Relaxed structures: Au6GaAlF12

Hydrostatic pressure was applied to Au6GaAlF12. The atoms and the lattice relaxed at each pressure.

Au6GaAlF12 (R-3m), at 5 GPa, relaxed in PBEsol (Quantum ESPRESSO):
{"group": "R-3m", "cell": {"a": 6.316, "c": 22.979}, "sites": [["Al", "3a", 0, 0, 0], ["Au", "6c", 0, 0, 0.132], ["Au", "6c", 0, 0, 0.2437], ["Au", "6c", 0, 0, 0.3588], ["F", "18h", 0.0672, 0.5336, 0.1147], ["F", "18h", 0.0677, 0.5338, 0.6208], ["Ga", "3b", 0, 0, 0.5]]}

Au6GaAlF12 (R-3m), at 10 GPa, relaxed in PBEsol (Quantum ESPRESSO):
{"group": "R-3m", "cell": {"a": 6.204, "c": 22.849}, "sites": [["Al", "3a", 0, 0, 0], ["Au", "6c", 0, 0, 0.1308], ["Au", "6c", 0, 0, 0.2416], ["Au", "6c", 0, 0, 0.3572], ["F", "18h", 0.0643, 0.5322, 0.6212], ["F", "18h", 0.0683, 0.5341, 0.1137], ["Ga", "3b", 0, 0, 0.5]]}

Au6GaAlF12 (R-3m), at 20 GPa, relaxed in PBEsol (Quantum ESPRESSO):
{"group": "R-3m", "cell": {"a": 6.022, "c": 22.709}, "sites": [["Al", "3a", 0, 0, 0], ["Au", "6c", 0, 0, 0.1284], ["Au", "6c", 0, 0, 0.2372], ["Au", "6c", 0, 0, 0.3546], ["F", "18h", 0.0581, 0.5291, 0.6222], ["F", "18h", 0.0711, 0.5355, 0.1119], ["Ga", "3b", 0, 0, 0.5]]}
